Au2GaAlO4 (Pnnm)

Au2GaAlO4 was derived from Cu2GaAlO4 (Pnnm; itself made from CuGaO2 by substitution) by replacing Cu by Au.

r2SCAN: meta-GGA DFT (our DFT code), gave the structure
HSE06: hybrid DFT (VASP), at the r2SCAN geometry
PBEsol: plane-wave DFT (our DFT code), relaxed for itself

Computing times, on virtual CPUs of a shared AMD EPYC server
Method | k-points | One run
r2SCAN (our DFT code) | 5×2×9 | 59 s on 1 CPU
PBEsol (our DFT code) | 5×2×9 | 38 s on 1 CPU
r2SCAN+rVV10+SOC (our DFT code) | 5×2×9 | 72 s on 2 CPUs
TASK (VASP) | 5×2×9 | not given
PBE0 (VASP) | 3×1×5 | not given
HSE06 (VASP) | 3×1×5 | not given
One run is the wall time to compute the 16-atom cell from scratch, at fixed geometry with those k-points, plus any analysis of its bands, orbitals and charges, which differs between methods.

For the thermal conductivity, force constants were fitted to randomly displaced supercells, with k-meshes of their own, for the phonons' Boltzmann equation with three-phonon, four-phonon and isotope scattering. The crystal is perfect, ordered and at its 0 K volume, and conduction and scattering by electrons are left out. With r2SCAN or PBEsol, half of about 90 measured crystals came within a fifth and nine in ten within a factor of 2, not counting the softest and most anharmonic, for which no value is given. A random alloy can conduct several times less than an ordered one, and tens of times less if its masses differ widely. A learned potential lacks long-range dipole forces, and is typically 10 to 25% from DFT.

The crystal is orthorhombic, Pnnm (No. 58), with a = 5.120 Å, b = 12.266 Å, c = 2.949 Å. Its sites are O 4g (0.657, 0.0783, 0), 4g (0.324, 0.5791, 0); Al 2c (0, 1/2, 0); Au 4g (0.667, 0.2494, 0); Ga 2a (0, 0, 0).

Property | r2SCAN | HSE06 | PBEsol
Band gap (eV) | 0.68 | 1.50 | 0.34
Formation energy (eV/atom) | −1.703 | n/a | −1.573
Volume per atom (Å³) | 11.58 | n/a | 11.51
Mean lattice thermal conductivity at 300 K (W/(m K)) | 21.8 | n/a | 20.9

In r2SCAN the gap is nearly direct; the valence edge is mainly Au d. PBE0 typically makes a semiconductor's gap 0.5 eV too wide. The hybrid PBE0 in the program VASP disagrees on the band gap, giving 2.21 eV.

At 0 K, r2SCAN finds no imaginary vibration at the zone centre.